Relaxed structures: NbCrN

Biaxial strain was applied to NbCrN in the (100) plane. Positive strain is tensile. The atoms and the rest of the lattice relaxed, so that the only stress is the imposed one.

NbCrN (P4/nmm), relaxed in SOGGA (VASP):
{"group": "P4/nmm", "origin": 2, "cell": {"a": 2.991, "c": 7.246}, "sites": [["Cr", "2c", 0.25, 0.25, 0.9141], ["N", "2c", 0.25, 0.25, 0.6388], ["Nb", "2c", 0.25, 0.25, 0.326]]}

NbCrN (P4/nmm), -0.8% biaxial strain in the (100) plane, relaxed in r2SCAN (VASP):
{"group": "Pmmn", "origin": 2, "cell": {"a": 2.982, "b": 3.023, "c": 7.3}, "sites": [["Cr", "2b", 0.25, 0.75, 0.0842], ["N", "2b", 0.25, 0.75, 0.3628], ["Nb", "2b", 0.25, 0.75, 0.678]]}

NbCrN (P4/nmm), -0.8% biaxial strain in the (100) plane, relaxed in PBEsol (VASP):
{"group": "Pmmn", "origin": 2, "cell": {"a": 2.974, "b": 3.015, "c": 7.209}, "sites": [["Cr", "2b", 0.25, 0.75, 0.0853], ["N", "2b", 0.25, 0.75, 0.361], ["Nb", "2b", 0.25, 0.75, 0.674]]}

NbCrN (P4/nmm), -0.8% biaxial strain in the (100) plane, relaxed in SOGGA (VASP):
{"group": "Pmmn", "origin": 2, "cell": {"a": 2.967, "b": 3.009, "c": 7.188}, "sites": [["Cr", "2b", 0.25, 0.75, 0.0856], ["N", "2b", 0.25, 0.75, 0.3614], ["Nb", "2b", 0.25, 0.75, 0.6737]]}

NbCrN (P4/nmm), +0.8% biaxial strain in the (100) plane, relaxed in r2SCAN (VASP):
{"group": "Pmmn", "origin": 2, "cell": {"a": 2.99, "b": 3.03, "c": 7.418}, "sites": [["Cr", "2b", 0.25, 0.75, 0.0844], ["N", "2b", 0.25, 0.75, 0.3619], ["Nb", "2b", 0.25, 0.75, 0.6791]]}

NbCrN (P4/nmm), +0.8% biaxial strain in the (100) plane, relaxed in PBEsol (VASP):
{"group": "Pmmn", "origin": 2, "cell": {"a": 2.98, "b": 3.021, "c": 7.325}, "sites": [["Cr", "2b", 0.25, 0.75, 0.0858], ["N", "2b", 0.25, 0.75, 0.3605], ["Nb", "2b", 0.25, 0.75, 0.6748]]}

NbCrN (P4/nmm), +0.8% biaxial strain in the (100) plane, relaxed in SOGGA (VASP):
{"group": "Pmmn", "origin": 2, "cell": {"a": 2.974, "b": 3.015, "c": 7.304}, "sites": [["Cr", "2b", 0.25, 0.75, 0.0861], ["N", "2b", 0.25, 0.75, 0.3609], ["Nb", "2b", 0.25, 0.75, 0.6744]]}

NbCrN (P4/nmm), +1.6% biaxial strain in the (100) plane, relaxed in r2SCAN (VASP):
{"group": "Pmmn", "origin": 2, "cell": {"a": 2.976, "b": 3.054, "c": 7.476}, "sites": [["Cr", "2b", 0.25, 0.75, 0.0845], ["N", "2b", 0.25, 0.75, 0.3613], ["Nb", "2b", 0.25, 0.75, 0.6797]]}

NbCrN (P4/nmm), +1.6% biaxial strain in the (100) plane, relaxed in PBEsol (VASP):
{"group": "Pmmn", "origin": 2, "cell": {"a": 2.965, "b": 3.045, "c": 7.383}, "sites": [["Cr", "2b", 0.25, 0.75, 0.086], ["N", "2b", 0.25, 0.75, 0.36], ["Nb", "2b", 0.25, 0.75, 0.6752]]}

NbCrN (P4/nmm), +1.6% biaxial strain in the (100) plane, relaxed in SOGGA (VASP):
{"group": "Pmmn", "origin": 2, "cell": {"a": 2.958, "b": 3.039, "c": 7.362}, "sites": [["Cr", "2b", 0.25, 0.75, 0.0863], ["N", "2b", 0.25, 0.75, 0.3605], ["Nb", "2b", 0.25, 0.75, 0.6748]]}

NbCrN (P4/nmm), +1.6% biaxial strain in the (100) plane, other dimensions held, relaxed in r2SCAN (VASP):
{"group": "Pmmn", "origin": 2, "cell": {"a": 3.006, "b": 3.054, "c": 7.476}, "sites": [["Cr", "2b", 0.25, 0.75, 0.0845], ["N", "2b", 0.25, 0.75, 0.3609], ["Nb", "2b", 0.25, 0.75, 0.6794]]}

NbCrN (P4/nmm), +1.6% biaxial strain in the (100) plane, other dimensions held, relaxed in PBEsol (VASP):
{"group": "Pmmn", "origin": 2, "cell": {"a": 2.998, "b": 3.045, "c": 7.383}, "sites": [["Cr", "2b", 0.25, 0.75, 0.0859], ["N", "2b", 0.25, 0.75, 0.3597], ["Nb", "2b", 0.25, 0.75, 0.6748]]}

NbCrN (P4/nmm), +1.6% biaxial strain in the (100) plane, other dimensions held, relaxed in SOGGA (VASP):
{"group": "Pmmn", "origin": 2, "cell": {"a": 2.991, "b": 3.039, "c": 7.362}, "sites": [["Cr", "2b", 0.25, 0.75, 0.0863], ["N", "2b", 0.25, 0.75, 0.3602], ["Nb", "2b", 0.25, 0.75, 0.6743]]}
